Relaxed structures: MnCoNi2

In MnCoNi2, every Ni atom was replaced by Fe or Pd. Each began in the structure of MnCoNi2, and the atoms and the lattice relaxed within its symmetry.

MnCoNi2 (C2/m), spin-polarized, relaxed in PBEsol (GPAW):
{"group": "C2/m", "cell": {"a": 8.267, "b": 2.511, "c": 4.222, "beta": 100.75}, "sites": [["Co", "2a", 0, 0, 0], ["Mn", "2d", 0, 0.5, 0.5], ["Ni", "4i", 0.248, 0.5, 0.2448]]}

MnCoPd2 (C2/m), spin-polarized, relaxed in LDA (SIESTA):
{"group": "C2/m", "cell": {"a": 8.593, "b": 2.686, "c": 4.551, "beta": 100.85}, "sites": [["Co", "2a", 0, 0, 0], ["Mn", "2d", 0, 0.5, 0.5], ["Pd", "4i", 0.2476, 0.5, 0.2455]]}

MnCoPd2 (C2/m), held on the lattice of MnCoNi2, spin-polarized, relaxed in PBEsol (GPAW) (doubtful):
{"group": "C2/m", "cell": {"a": 8.267, "b": 2.511, "c": 4.222, "beta": 100.75}, "sites": [["Co", "2a", 0, 0, 0], ["Mn", "2d", 0, 0.5, 0.5], ["Pd", "4i", 0.2495, 0.5, 0.2498]]}

MnCoPd2 (C2/m), held on the lattice of MnCoNi2, spin-polarized, relaxed in LDA (SIESTA):
{"group": "C2/m", "cell": {"a": 8.043, "b": 2.396, "c": 4.171, "beta": 99.65}, "sites": [["Co", "2a", 0, 0, 0], ["Mn", "2d", 0, 0.5, 0.5], ["Pd", "4i", 0.2499, 0.5, 0.2506]]}
